Relaxed structures: Co2SiO4

In Co2SiO4, every Co atom was replaced by Mg, Mn or Fe. Each began in the structure of Co2SiO4, and the atoms and the lattice relaxed within its symmetry.

Co2SiO4 (Fd-3m), spin-polarized, relaxed in PBEsol (GPAW):
{"group": "Fd-3m", "origin": 2, "cell": {"a": 8.082}, "sites": [["Co", "16c", 0, 0, 0], ["O", "32e", 0.0063, 0.0063, 0.7437], ["Si", "8b", 0.125, 0.125, 0.625]]}

Fe2SiO4 (Fd-3m), spin-polarized, relaxed in PBEsol (GPAW):
{"group": "Fd-3m", "origin": 2, "cell": {"a": 8.185}, "sites": [["Fe", "16c", 0, 0, 0], ["O", "32e", 0.0078, 0.0078, 0.7422], ["Si", "8b", 0.125, 0.125, 0.625]]}

Mn2SiO4 (Fd-3m), held on the lattice of Co2SiO4, spin-polarized, relaxed in PBEsol (GPAW):
{"group": "Fd-3m", "origin": 2, "cell": {"a": 8.082}, "sites": [["Mn", "16c", 0, 0, 0], ["O", "32e", 0.0081, 0.0081, 0.7419], ["Si", "8b", 0.125, 0.125, 0.625]]}
